Relaxed structures: TiPtAl

In TiPtAl, every Al atom was replaced by In or Sn. Each began in the structure of TiPtAl, and the atoms and the lattice relaxed within its symmetry.

TiPtAl (P63/mmc), relaxed in r2SCAN (VASP):
{"group": "P6_3/mmc", "cell": {"a": 4.407, "c": 5.44}, "sites": [["Al", "2d", "1/3", "2/3", 0.75], ["Pt", "2c", "1/3", "2/3", 0.25], ["Ti", "2a", 0, 0, 0]]}

TiPtAl (P63/mmc), relaxed in PBEsol (Quantum ESPRESSO):
{"group": "P6_3/mmc", "cell": {"a": 4.399, "c": 5.366}, "sites": [["Al", "2d", "1/3", "2/3", 0.75], ["Pt", "2c", "1/3", "2/3", 0.25], ["Ti", "2a", 0, 0, 0]]}

TiPtAl (P63/mmc), relaxed in LDA (VASP):
{"group": "P6_3/mmc", "cell": {"a": 4.385, "c": 5.287}, "sites": [["Al", "2d", "1/3", "2/3", 0.75], ["Pt", "2c", "1/3", "2/3", 0.25], ["Ti", "2a", 0, 0, 0]]}

TiPtAl (P63/mmc), relaxed in MS-B86bl (VASP):
{"group": "P6_3/mmc", "cell": {"a": 4.41, "c": 5.441}, "sites": [["Al", "2d", "1/3", "2/3", 0.75], ["Pt", "2c", "1/3", "2/3", 0.25], ["Ti", "2a", 0, 0, 0]]}

TiPtAl (P63/mmc), relaxed in LAK (VASP):
{"group": "P6_3/mmc", "cell": {"a": 4.42, "c": 5.528}, "sites": [["Al", "2d", "1/3", "2/3", 0.75], ["Pt", "2c", "1/3", "2/3", 0.25], ["Ti", "2a", 0, 0, 0]]}

TiPtIn (P63/mmc), relaxed in PBEsol (Quantum ESPRESSO):
{"group": "P6_3/mmc", "cell": {"a": 4.598, "c": 5.568}, "sites": [["In", "2d", "1/3", "2/3", 0.75], ["Pt", "2c", "1/3", "2/3", 0.25], ["Ti", "2a", 0, 0, 0]]}

TiPtIn (P63/mmc), relaxed in LDA (VASP):
{"group": "P6_3/mmc", "cell": {"a": 4.569, "c": 5.501}, "sites": [["In", "2d", "1/3", "2/3", 0.75], ["Pt", "2c", "1/3", "2/3", 0.25], ["Ti", "2a", 0, 0, 0]]}

TiPtIn (P63/mmc), relaxed in MS-B86bl (VASP):
{"group": "P6_3/mmc", "cell": {"a": 4.609, "c": 5.641}, "sites": [["In", "2d", "1/3", "2/3", 0.75], ["Pt", "2c", "1/3", "2/3", 0.25], ["Ti", "2a", 0, 0, 0]]}

TiPtIn (P63/mmc), relaxed in LAK (VASP):
{"group": "P6_3/mmc", "cell": {"a": 4.676, "c": 5.741}, "sites": [["In", "2d", "1/3", "2/3", 0.75], ["Pt", "2c", "1/3", "2/3", 0.25], ["Ti", "2a", 0, 0, 0]]}

TiPtSn (P63/mmc), relaxed in PBEsol (Quantum ESPRESSO):
{"group": "P6_3/mmc", "cell": {"a": 4.559, "c": 5.742}, "sites": [["Pt", "2c", "1/3", "2/3", 0.25], ["Sn", "2d", "1/3", "2/3", 0.75], ["Ti", "2a", 0, 0, 0]]}

TiPtSn (P63/mmc), relaxed in LDA (VASP):
{"group": "P6_3/mmc", "cell": {"a": 4.533, "c": 5.689}, "sites": [["Pt", "2c", "1/3", "2/3", 0.25], ["Sn", "2d", "1/3", "2/3", 0.75], ["Ti", "2a", 0, 0, 0]]}

TiPtSn (P63/mmc), relaxed in MS-B86bl (VASP):
{"group": "P6_3/mmc", "cell": {"a": 4.567, "c": 5.784}, "sites": [["Pt", "2c", "1/3", "2/3", 0.25], ["Sn", "2d", "1/3", "2/3", 0.75], ["Ti", "2a", 0, 0, 0]]}

TiPtSn (P63/mmc), relaxed in LAK (VASP):
{"group": "P6_3/mmc", "cell": {"a": 4.612, "c": 5.869}, "sites": [["Pt", "2c", "1/3", "2/3", 0.25], ["Sn", "2d", "1/3", "2/3", 0.75], ["Ti", "2a", 0, 0, 0]]}

TiPtSn (P63/mmc), held on the lattice of TiPtAl, relaxed in r2SCAN (VASP):
{"group": "P6_3/mmc", "cell": {"a": 4.407, "c": 5.44}, "sites": [["Pt", "2c", "1/3", "2/3", 0.25], ["Sn", "2d", "1/3", "2/3", 0.75], ["Ti", "2a", 0, 0, 0]]}

TiPtSn (P63/mmc), held on the lattice of TiPtAl, relaxed in PBEsol (Quantum ESPRESSO):
{"group": "P6_3/mmc", "cell": {"a": 4.399, "c": 5.367}, "sites": [["Pt", "2c", "1/3", "2/3", 0.25], ["Sn", "2d", "1/3", "2/3", 0.75], ["Ti", "2a", 0, 0, 0]]}

TiPtSn (P63/mmc), held on the lattice of TiPtAl, relaxed in LDA (VASP):
{"group": "P6_3/mmc", "cell": {"a": 4.385, "c": 5.287}, "sites": [["Pt", "2c", "1/3", "2/3", 0.25], ["Sn", "2d", "1/3", "2/3", 0.75], ["Ti", "2a", 0, 0, 0]]}

TiPtSn (P63/mmc), held on the lattice of TiPtAl, relaxed in MS-B86bl (VASP):
{"group": "P6_3/mmc", "cell": {"a": 4.41, "c": 5.441}, "sites": [["Pt", "2c", "1/3", "2/3", 0.25], ["Sn", "2d", "1/3", "2/3", 0.75], ["Ti", "2a", 0, 0, 0]]}

TiPtSn (P63/mmc), held on the lattice of TiPtAl, relaxed in LAK (VASP):
{"group": "P6_3/mmc", "cell": {"a": 4.42, "c": 5.528}, "sites": [["Pt", "2c", "1/3", "2/3", 0.25], ["Sn", "2d", "1/3", "2/3", 0.75], ["Ti", "2a", 0, 0, 0]]}
